Relaxed structures: Cd3MgSe3Te

A uniaxial stress strained Cd3MgSe3Te along [11-20]. Positive strain is tensile. Indices refer to the conventional cell of the ordered crystal (P3m1). The atoms and the rest of the lattice relaxed, so that the only stress is the imposed one.

Cd3MgSe3Te (P3m1), +0.5% uniaxial strain along [11-20], relaxed in PBEsol (VASP):
{"group": "Cm", "cell": {"a": 7.54, "b": 4.385, "c": 14.221, "beta": 90.02}, "sites": [["Cd", "2a", 0.167, 0.5, 0.004], ["Cd", "2a", 0.4995, 0.5, 0.7591], ["Cd", "2a", 0.4998, 0.5, 0.248], ["Mg", "2a", 0.1669, 0.5, 0.4877], ["Se", "2a", 0.0013, 0, 0.0624], ["Se", "2a", 0.1652, 0.5, 0.8182], ["Se", "2a", 0.1655, 0.5, 0.307], ["Te", "2a", 0.0015, 0, 0.5619]]}

Cd3MgSe3Te (P3m1), +1% uniaxial strain along [11-20], relaxed in PBEsol (VASP):
{"group": "Cm", "cell": {"a": 7.522, "b": 4.407, "c": 14.204, "beta": 90.03}, "sites": [["Cd", "2a", 0.1674, 0.5, 0.0042], ["Cd", "2a", 0.4989, 0.5, 0.7592], ["Cd", "2a", 0.4996, 0.5, 0.2482], ["Mg", "2a", 0.1672, 0.5, 0.4878], ["Se", "2a", 0.0028, 0, 0.0623], ["Se", "2a", 0.1637, 0.5, 0.8181], ["Se", "2a", 0.1643, 0.5, 0.3068], ["Te", "2a", 0.0029, 0, 0.5617]]}

Cd3MgSe3Te (P3m1), +1.5% uniaxial strain along [11-20], relaxed in PBEsol (VASP):
{"group": "Cm", "cell": {"a": 7.503, "b": 4.429, "c": 14.187, "beta": 90.05}, "sites": [["Cd", "2a", 0.1679, 0.5, 0.0043], ["Cd", "2a", 0.4982, 0.5, 0.7594], ["Cd", "2a", 0.4992, 0.5, 0.2483], ["Mg", "2a", 0.1675, 0.5, 0.4879], ["Se", "2a", 0.0043, 0, 0.0622], ["Se", "2a", 0.1621, 0.5, 0.818], ["Se", "2a", 0.163, 0.5, 0.3067], ["Te", "2a", 0.0044, 0, 0.5616]]}

Cd3MgSe3Te (P3m1), +1.5% uniaxial strain along [11-20], other dimensions held, relaxed in PBEsol (VASP):
{"group": "Cm", "cell": {"a": 7.558, "b": 4.429, "c": 14.238, "beta": 90.0}, "sites": [["Cd", "2a", 0.1672, 0.5, 0.0042], ["Cd", "2a", 0.4991, 0.5, 0.7594], ["Cd", "2a", 0.4997, 0.5, 0.2482], ["Mg", "2a", 0.1671, 0.5, 0.4879], ["Se", "2a", 0.0025, 0, 0.0622], ["Se", "2a", 0.1639, 0.5, 0.8181], ["Se", "2a", 0.1644, 0.5, 0.3067], ["Te", "2a", 0.0028, 0, 0.5616]]}
